Monoclinic BaAl2HfO6 from first principles

BaAl2HfO6 was derived from BaAl2TiO6 (P21/m; itself made from LaLuO3 by substitution) by replacing Ti by Hf.

Method
PBEsol: plane-wave DFT (VASP), gave the structure
HSE03: hybrid DFT (VASP), at the PBEsol geometry
MACE-MPA-0: machine-learned potential, relaxed for itself

Computing times, on virtual CPUs of a shared server
Method | k-points | One run
PBEsol (VASP) | 4×2×4 | 2.8 min on 2 CPUs
HSE03 (VASP) | 2×1×2 | 6.3 min on 2 CPUs
MACE-MPA-0 | n/a | under 1 s on 1 CPU
One run is the wall time to compute the 20-atom cell from scratch, at fixed geometry with those k-points, plus any analysis of its bands, orbitals and charges, which differs between methods.

A machine-learned potential finds that this structure, once disturbed, distorts and gains at least 129 meV per atom.

Structure
The crystal is monoclinic (P21/m). Its primitive cell in POSCAR format:
BaAl2HfO6
1.0
5.3714 0 0.0057
0 9.5946 0
0.0113 0 5.3112
O Al Hf Ba
12 4 2 2
Direct
0.5102 0.9024 0.3312
0.8167 0.8997 0.9142
0.4898 0.0976 0.6688
0.5102 0.5976 0.3312
0.1833 0.3997 0.0858
0.8167 0.6003 0.9142
0.0825 0.75 0.3005
0.1833 0.1003 0.0858
0.4898 0.4024 0.6688
0.7153 0.25 0.2109
0.2847 0.75 0.7891
0.9175 0.25 0.6995
0.0078 0.25 0.0159
0.3807 0.75 0.4493
0.9922 0.75 0.9841
0.6193 0.25 0.5507
0.5 0.5 0
0.5 0 0
0 0 0.5
0 0.5 0.5

Stability
At 0 K, MACE-MPA-0 finds it unstable, with imaginary vibration at the zone centre (down to 176i cm⁻¹).

Properties
Band gap (eV): PBEsol gives 2.25, HSE03 gives 3.54
Formation energy (eV/atom): PBEsol gives −2.951, MACE-MPA-0 gives −3.027
Volume per atom (Å³): PBEsol gives 13.69, MACE-MPA-0 gives 14.26
Bulk modulus (GPa): MACE-MPA-0 gives 71

In PBEsol the gap is nearly direct; the valence edge is mainly O p; the conduction edge is mainly Hf d. mBJ in the program VASP has no result, as it failed a test of convergence.